Relaxed structures from a DFT study of interstitial H in C (Fd-3m)

They can include metastable forms, forms that only their symmetry keeps from distorting, and reference structures, such as a clean host or a free molecule. Many lattices were held, and may come from another functional.

A supercell with the defect (64 C and 1 H atoms, charge -1), relaxed in r2SCAN:
65
Lattice="0 0 7.1222 0 -7.1222 0 7.1222 0 0" pbc="T T T"
C 0.668 -6.9 0.223
C 4.014 -6.677 0.445
C 2.215 -4.915 0.443
C 0.445 -3.123 0.445
C 2.263 -1.372 0.444
C 5.805 -1.325 0.443
C 5.741 -4.85 0.494
C 3.995 -3.105 0.45
H 0 -6.232 0.89
C 3.109 -5.787 1.335
C 1.317 -4.017 1.337
C 4.86 -3.969 1.336
C 3.127 -2.237 1.33
C 6.677 -2.218 1.335
C 1.382 -0.491 1.287
C 4.907 -0.427 1.337
C 6.455 -5.564 1.558
C 2.215 -6.679 2.207
C 3.985 -4.888 2.234
C 2.219 -3.119 2.221
C 5.778 -3.095 2.234
C 0.447 -1.325 2.207
C 4.01 -1.328 2.221
C 5.741 -6.628 2.272
C 0.396 -4.85 2.272
C 1.317 -5.785 3.105
C 3.102 -4.004 3.118
C 1.331 -2.222 3.109
C 4.894 -2.212 3.118
C 3.113 -0.44 3.109
C 6.675 -0.427 3.105
C 4.86 -5.786 3.153
C 6.676 -3.969 3.153
C 0.445 -6.677 3.999
C 3.995 -6.672 4.017
C 2.219 -4.901 4.003
C 5.778 -4.888 4.027
C 0.44 -3.105 4.017
C 4.004 -3.114 4.008
C 2.228 -1.337 3.992
C 5.792 -1.328 4.003
C 3.127 -5.792 4.886
C 6.677 -5.787 4.904
C 1.331 -4.013 4.9
C 4.894 -4.004 4.91
C 3.118 -2.228 4.894
C 6.682 -2.237 4.886
C 1.344 -0.454 4.875
C 4.904 -0.44 4.9
C 2.263 -6.678 5.75
C 0.446 -1.372 5.75
C 5.805 -6.679 5.797
C 0.447 -4.915 5.797
C 4.01 -4.901 5.794
C 2.228 -3.13 5.785
C 5.792 -3.119 5.794
C 4.02 -1.337 5.785
C 1.382 -5.836 6.631
C 6.726 -0.491 6.631
C 4.907 -5.785 6.696
C 3.113 -4.013 6.682
C 6.675 -4.017 6.696
C 1.344 -2.247 6.669
C 4.904 -2.222 6.682
C 3.137 -0.454 6.669

A supercell with the defect (216 C and 1 H atoms, charge -1), relaxed in r2SCAN:
217
Lattice="0 0 10.6834 0 -10.6834 0 10.6834 0 0" pbc="T T T"
C 0.671 -10.464 0.219
C 4.013 -10.245 0.439
C 2.216 -8.479 0.441
C 5.784 -8.457 0.447
C 4.001 -6.683 0.445
C 2.226 -4.903 0.444
C 5.783 -4.893 0.447
C 9.347 -4.894 0.447
C 0.451 -3.122 0.439
C 4.022 -3.132 0.443
C 7.573 -3.111 0.445
C 2.272 -1.382 0.439
C 5.793 -1.336 0.444
C 9.369 -1.326 0.441
C 7.572 -10.233 0.451
C 9.297 -8.407 0.498
C 0.439 -6.682 0.451
C 7.54 -6.65 0.454
H 0 -9.793 0.89
C 3.112 -9.354 1.33
C 6.671 -9.342 1.342
C 1.314 -7.578 1.339
C 4.891 -7.568 1.337
C 8.412 -7.521 1.342
C 3.111 -5.792 1.336
C 6.662 -5.772 1.338
C 10.232 -5.781 1.342
C 1.337 -4.009 1.333
C 4.9 -4.01 1.333
C 8.458 -4 1.337
C 3.143 -2.253 1.327
C 6.682 -2.22 1.336
C 10.244 -2.222 1.33
C 1.387 -0.496 1.282
C 4.9 -0.447 1.333
C 8.468 -0.424 1.339
C 10.013 -9.122 1.561
C 2.216 -10.242 2.205
C 5.784 -10.236 2.227
C 4 -8.46 2.223
C 7.543 -8.443 2.241
C 2.216 -6.683 2.225
C 5.776 -6.671 2.229
C 9.333 -6.652 2.241
C 0.443 -4.894 2.227
C 4.003 -4.899 2.225
C 7.561 -4.886 2.229
C 2.231 -3.12 2.22
C 5.789 -3.113 2.225
C 9.35 -3.11 2.223
C 0.449 -1.326 2.205
C 4.01 -1.341 2.22
C 7.573 -1.325 2.225
C 9.297 -10.185 2.277
C 0.392 -8.407 2.277
C 1.314 -9.344 3.106
C 4.891 -9.347 3.116
C 3.108 -7.569 3.114
C 6.662 -7.559 3.124
C 1.33 -5.783 3.121
C 4.89 -5.785 3.118
C 8.45 -5.772 3.124
C 3.115 -4.007 3.115
C 6.675 -3.999 3.118
C 10.237 -4 3.116
C 1.334 -2.221 3.106
C 4.898 -2.225 3.115
C 8.46 -2.217 3.114
C 3.111 -0.444 3.106
C 6.673 -0.44 3.121
C 10.234 -0.424 3.106
C 8.412 -9.341 3.162
C 10.232 -7.521 3.162
C 0.439 -10.233 4.002
C 4.001 -10.239 4.001
C 7.54 -10.23 4.033
C 2.216 -8.459 4.001
C 5.776 -8.454 4.013
C 9.333 -8.443 4.031
C 0.437 -6.65 4.033
C 4 -6.677 4.006
C 7.56 -6.67 4.014
C 2.224 -4.896 4.005
C 5.784 -4.894 4.007
C 9.345 -4.886 4.013
C 0.446 -3.111 4.001
C 4.006 -3.116 4.003
C 7.568 -3.109 4.006
C 2.224 -1.334 3.998
C 5.786 -1.334 4.005
C 9.349 -1.325 4.001
C 3.111 -9.348 4.891
C 6.662 -9.346 4.912
C 10.232 -9.342 4.903
C 1.33 -7.562 4.901
C 4.89 -7.566 4.899
C 8.45 -7.559 4.912
C 3.112 -5.787 4.896
C 6.673 -5.783 4.901
C 10.236 -5.772 4.912
C 1.335 -4.005 4.894
C 4.895 -4.005 4.896
C 8.456 -3.999 4.899
C 3.116 -2.226 4.89
C 6.677 -2.222 4.896
C 10.238 -2.22 4.891
C 1.333 -0.443 4.89
C 4.895 -0.445 4.894
C 8.453 -0.44 4.901
C 2.226 -10.24 5.781
C 5.783 -10.236 5.791
C 9.347 -10.236 5.79
C 0.443 -8.457 5.79
C 4.003 -8.459 5.785
C 7.561 -8.454 5.798
C 2.224 -6.679 5.788
C 5.784 -6.676 5.79
C 9.345 -6.671 5.798
C 0.443 -4.893 5.791
C 4.006 -4.898 5.786
C 7.566 -4.894 5.79
C 2.228 -3.118 5.78
C 5.788 -3.116 5.786
C 9.349 -3.113 5.785
C 0.447 -1.336 5.781
C 4.009 -1.337 5.78
C 7.569 -1.334 5.788
C 1.337 -9.35 6.674
C 4.9 -9.35 6.673
C 8.458 -9.347 6.683
C 3.115 -7.569 6.676
C 6.675 -7.566 6.684
C 10.237 -7.568 6.683
C 1.335 -5.79 6.679
C 4.895 -5.788 6.679
C 8.456 -5.785 6.684
C 3.117 -4.01 6.674
C 6.678 -4.005 6.679
C 10.241 -4.01 6.673
C 1.339 -2.232 6.666
C 4.9 -2.227 6.674
C 8.459 -2.225 6.676
C 3.122 -0.449 6.666
C 6.68 -0.445 6.679
C 10.24 -0.447 6.674
C 0.451 -10.245 7.561
C 4.022 -10.241 7.552
C 7.573 -10.239 7.573
C 2.231 -8.463 7.563
C 5.789 -8.459 7.57
C 9.35 -8.46 7.574
C 0.446 -6.683 7.573
C 4.006 -6.681 7.568
C 7.568 -6.677 7.574
C 2.228 -4.904 7.565
C 5.788 -4.898 7.568
C 9.349 -4.899 7.57
C 0.448 -3.132 7.552
C 4.011 -3.12 7.563
C 7.571 -3.116 7.568
C 2.234 -1.344 7.552
C 5.794 -1.337 7.565
C 9.354 -1.341 7.563
C 3.143 -9.357 8.431
C 10.247 -2.253 8.431
C 1.351 -0.46 8.433
C 10.244 -9.354 8.462
C 6.682 -9.348 8.463
C 1.334 -7.578 8.463
C 4.898 -7.569 8.459
C 8.46 -7.569 8.466
C 3.116 -5.794 8.458
C 6.677 -5.787 8.462
C 10.238 -5.792 8.463
C 1.339 -4.017 8.452
C 4.9 -4.01 8.457
C 8.459 -4.007 8.459
C 3.123 -2.233 8.451
C 6.684 -2.226 8.458
C 4.907 -0.449 8.452
C 8.468 -0.444 8.463
C 2.272 -10.245 9.302
C 5.793 -10.24 9.348
C 4.01 -8.463 9.343
C 2.224 -6.686 9.35
C 5.786 -6.679 9.349
C 0.447 -4.903 9.348
C 4.009 -4.904 9.346
C 7.569 -4.896 9.349
C 2.234 -3.132 9.34
C 5.794 -3.118 9.346
C 9.354 -3.12 9.343
C 0.452 -1.382 9.302
C 4.022 -1.344 9.34
C 7.576 -1.334 9.35
C 9.369 -10.242 9.358
C 0.449 -8.479 9.358
C 7.573 -8.459 9.358
C 9.349 -6.683 9.358
C 1.387 -9.401 10.187
C 4.9 -9.35 10.237
C 3.111 -7.578 10.239
C 6.673 -7.562 10.244
C 1.333 -5.794 10.241
C 4.895 -5.79 10.239
C 8.453 -5.783 10.244
C 3.122 -4.017 10.235
C 6.68 -4.005 10.239
C 10.24 -4.009 10.237
C 1.351 -2.251 10.223
C 4.907 -2.232 10.235
C 8.468 -2.221 10.239
C 3.141 -0.46 10.223
C 10.291 -0.496 10.187
C 6.684 -0.443 10.241
C 8.468 -9.344 10.26
C 10.234 -7.578 10.26

A supercell with the defect (64 C and 1 H atoms, charge -1), relaxed in HSE06 with r2SCAN's correction to the forces for the k-mesh:
65
Lattice="0 0 7.0868 0 -7.0868 0 7.0868 0 0" pbc="T T T"
C 0.668 -6.869 0.219
C 3.994 -6.645 0.443
C 2.205 -4.892 0.44
C 0.444 -3.109 0.443
C 3.976 -3.091 0.447
C 2.253 -1.367 0.442
C 5.777 -1.32 0.44
C 5.712 -4.827 0.488
H 0 -6.202 0.886
C 3.093 -5.758 1.329
C 1.31 -3.997 1.332
C 4.835 -3.949 1.331
C 3.111 -2.226 1.325
C 6.644 -2.208 1.329
C 1.375 -0.49 1.285
C 4.882 -0.425 1.332
C 6.42 -5.534 1.554
C 2.205 -6.648 2.196
C 3.967 -4.866 2.222
C 2.209 -3.105 2.209
C 5.751 -3.082 2.222
C 0.446 -1.32 2.196
C 3.991 -1.323 2.209
C 5.712 -6.6 2.261
C 0.399 -4.827 2.261
C 1.31 -5.756 3.091
C 4.835 -5.757 3.139
C 3.087 -3.984 3.104
C 6.643 -3.949 3.139
C 1.324 -2.211 3.095
C 4.87 -2.201 3.104
C 3.097 -0.438 3.095
C 6.641 -0.425 3.091
C 0.444 -6.645 3.979
C 3.976 -6.641 3.997
C 2.209 -4.878 3.983
C 5.751 -4.866 4.006
C 0.439 -3.091 3.997
C 3.986 -3.1 3.988
C 2.218 -1.332 3.972
C 5.764 -1.323 3.983
C 3.111 -5.763 4.862
C 6.644 -5.758 4.88
C 1.324 -3.993 4.876
C 4.87 -3.984 4.887
C 3.102 -2.216 4.871
C 6.648 -2.226 4.862
C 1.336 -0.451 4.853
C 4.879 -0.438 4.876
C 2.253 -6.646 5.72
C 0.445 -1.367 5.72
C 5.777 -6.648 5.768
C 0.446 -4.892 5.768
C 3.991 -4.878 5.764
C 2.218 -3.115 5.755
C 5.764 -3.105 5.764
C 4.001 -1.332 5.755
C 1.375 -5.803 6.598
C 3.097 -3.993 6.65
C 1.336 -2.235 6.637
C 4.879 -2.211 6.65
C 3.12 -0.451 6.637
C 6.689 -0.49 6.598
C 4.882 -5.756 6.663
C 6.641 -3.997 6.663

A supercell with the defect (64 C and 1 H atoms, charge -1), relaxed in PBEsol with r2SCAN's correction to the forces for the k-mesh:
65
Lattice="0 0 7.1099 0 -7.1099 0 7.1099 0 0" pbc="T T T"
C 0.672 -6.893 0.218
C 4.007 -6.667 0.444
C 2.213 -4.907 0.442
C 0.445 -3.119 0.444
C 3.989 -3.101 0.448
C 2.26 -1.371 0.443
C 5.795 -1.324 0.442
C 5.731 -4.843 0.488
H 0 -6.222 0.889
C 3.103 -5.777 1.334
C 1.316 -4.009 1.336
C 4.851 -3.963 1.335
C 3.121 -2.233 1.33
C 6.665 -2.215 1.334
C 1.38 -0.491 1.29
C 4.898 -0.427 1.336
C 6.439 -5.551 1.56
C 2.213 -6.669 2.204
C 3.98 -4.882 2.229
C 2.217 -3.115 2.217
C 5.77 -3.092 2.229
C 0.448 -1.324 2.204
C 4.004 -1.328 2.217
C 5.731 -6.623 2.268
C 0.401 -4.843 2.268
C 1.316 -5.775 3.101
C 4.851 -5.776 3.148
C 3.097 -3.997 3.114
C 6.664 -3.963 3.148
C 1.328 -2.219 3.105
C 4.885 -2.208 3.114
C 3.107 -0.439 3.105
C 6.663 -0.427 3.101
C 0.445 -6.667 3.992
C 3.989 -6.663 4.01
C 2.217 -4.894 3.996
C 5.77 -4.882 4.019
C 0.442 -3.101 4.01
C 3.999 -3.11 4.001
C 2.225 -1.337 3.986
C 5.783 -1.328 3.996
C 3.121 -5.78 4.878
C 6.665 -5.777 4.896
C 1.328 -4.006 4.892
C 4.885 -3.997 4.903
C 3.112 -2.223 4.887
C 6.669 -2.233 4.878
C 1.341 -0.452 4.869
C 4.894 -0.439 4.892
C 2.26 -6.668 5.74
C 0.447 -1.371 5.74
C 5.795 -6.669 5.787
C 0.448 -4.907 5.787
C 4.004 -4.894 5.783
C 2.225 -3.125 5.774
C 5.783 -3.115 5.783
C 4.014 -1.337 5.774
C 1.38 -5.821 6.62
C 6.709 -0.491 6.62
C 4.898 -5.775 6.684
C 3.107 -4.006 6.671
C 6.663 -4.009 6.684
C 1.341 -2.242 6.659
C 4.894 -2.219 6.671
C 3.131 -0.452 6.659
